Relaxed structures: Na2YBiTe4

In Na2YBiTe4, one Bi atom in 4 was replaced by Mg, Sn or Pb. All runs used one cell of 32 atoms, in which the atoms and the lattice relaxed.

Mg substituting for Bi in Na2YBiTe4 (P2/m), 1 in 4, relaxed in r2SCAN (VASP):
{"group": "C2/m", "cell": {"a": 15.466, "b": 17.453, "c": 9.195, "beta": 124.73}, "sites": [["Bi", "2d", 0, 0.5, 0.5], ["Bi", "4h", 0, 0.2474, 0.5], ["Mg", "2c", 0, 0, 0.5], ["Na", "2a", 0, 0, 0], ["Na", "2b", 0, 0.5, 0], ["Na", "4g", 0, 0.2408, 0], ["Na", "8j", 0.2473, 0.1249, 0.9958], ["Te", "4i", 0.2416, 0, 0.7331], ["Te", "4i", 0.2463, 0.5, 0.7335], ["Te", "8j", 0.0061, 0.1197, 0.271], ["Te", "8j", 0.0062, 0.3742, 0.2611], ["Te", "8j", 0.2469, 0.2512, 0.7344], ["Y", "8j", 0.2493, 0.1237, 0.504]]}

Mg substituting for Bi in Na2YBiTe4 (P2/m), 1 in 4, relaxed in PBEsol (VASP):
{"group": "C2/m", "cell": {"a": 15.188, "b": 17.299, "c": 9.11, "beta": 124.2}, "sites": [["Bi", "2d", 0, 0.5, 0.5], ["Bi", "4h", 0, 0.2475, 0.5], ["Mg", "2c", 0, 0, 0.5], ["Na", "2a", 0, 0, 0], ["Na", "2b", 0, 0.5, 0], ["Na", "4g", 0, 0.2409, 0], ["Na", "8j", 0.2492, 0.3757, 0.0015], ["Te", "4i", 0.2408, 0, 0.731], ["Te", "4i", 0.2468, 0.5, 0.7335], ["Te", "8j", 0.0047, 0.1193, 0.27], ["Te", "8j", 0.0075, 0.3742, 0.2621], ["Te", "8j", 0.2473, 0.2512, 0.7342], ["Y", "8j", 0.2482, 0.1239, 0.5019]]}

Sn substituting for Bi in Na2YBiTe4 (P2/m), 1 in 4, relaxed in r2SCAN (VASP):
{"group": "C2/m", "cell": {"a": 15.469, "b": 17.729, "c": 9.115, "beta": 124.5}, "sites": [["Bi", "2d", 0, 0.5, 0.5], ["Bi", "4h", 0, 0.2481, 0.5], ["Na", "2a", 0, 0, 0], ["Na", "2b", 0, 0.5, 0], ["Na", "4g", 0, 0.2494, 0], ["Na", "8j", 0.2498, 0.3753, 0.9998], ["Sn", "2c", 0, 0, 0.5], ["Te", "4i", 0.2428, 0, 0.7307], ["Te", "4i", 0.2462, 0.5, 0.7348], ["Te", "8j", 0.0059, 0.1223, 0.2649], ["Te", "8j", 0.0067, 0.3744, 0.2629], ["Te", "8j", 0.2464, 0.2502, 0.7346], ["Y", "8j", 0.25, 0.3752, 0.4999]]}

Sn substituting for Bi in Na2YBiTe4 (P2/m), 1 in 4, relaxed in PBEsol (VASP):
{"group": "C2/m", "cell": {"a": 15.314, "b": 17.517, "c": 9.045, "beta": 124.56}, "sites": [["Bi", "2d", 0, 0.5, 0.5], ["Bi", "4h", 0, 0.2483, 0.5], ["Na", "2a", 0, 0, 0], ["Na", "2b", 0, 0.5, 0], ["Na", "4g", 0, 0.2476, 0], ["Na", "8j", 0.2495, 0.3753, 0.0005], ["Sn", "2c", 0, 0, 0.5], ["Te", "4i", 0.243, 0, 0.73], ["Te", "4i", 0.2463, 0.5, 0.7345], ["Te", "8j", 0.0061, 0.1222, 0.2652], ["Te", "8j", 0.0068, 0.3743, 0.2629], ["Te", "8j", 0.2465, 0.2502, 0.734], ["Y", "8j", 0.25, 0.1248, 0.4999]]}

Pb substituting for Bi in Na2YBiTe4 (P2/m), 1 in 4, relaxed in r2SCAN (VASP):
{"group": "C2/m", "cell": {"a": 15.512, "b": 17.777, "c": 9.123, "beta": 124.51}, "sites": [["Bi", "2d", 0, 0.5, 0.5], ["Bi", "4h", 0, 0.2481, 0.5], ["Na", "2a", 0, 0, 0], ["Na", "2b", 0, 0.5, 0], ["Na", "4g", 0, 0.2507, 0], ["Na", "8j", 0.25, 0.3751, 0.0006], ["Pb", "2c", 0, 0, 0.5], ["Te", "4i", 0.2457, 0.5, 0.735], ["Te", "4i", 0.2497, 0, 0.7353], ["Te", "8j", 0.0069, 0.3741, 0.2647], ["Te", "8j", 0.007, 0.126, 0.259], ["Te", "8j", 0.2453, 0.2497, 0.7332], ["Y", "8j", 0.2497, 0.1248, 0.4991]]}

Pb substituting for Bi in Na2YBiTe4 (P2/m), 1 in 4, relaxed in PBEsol (VASP):
{"group": "C2/m", "cell": {"a": 15.36, "b": 17.532, "c": 9.069, "beta": 124.58}, "sites": [["Bi", "2d", 0, 0.5, 0.5], ["Bi", "4h", 0, 0.2479, 0.5], ["Na", "2a", 0, 0, 0], ["Na", "2b", 0, 0.5, 0], ["Na", "4g", 0, 0.2514, 0], ["Na", "8j", 0.2496, 0.1246, 0.9984], ["Pb", "2c", 0, 0, 0.5], ["Te", "4i", 0.2458, 0.5, 0.7343], ["Te", "4i", 0.2499, 0, 0.7346], ["Te", "8j", 0.007, 0.374, 0.2652], ["Te", "8j", 0.0072, 0.126, 0.259], ["Te", "8j", 0.2454, 0.2498, 0.7327], ["Y", "8j", 0.2496, 0.1248, 0.499]]}
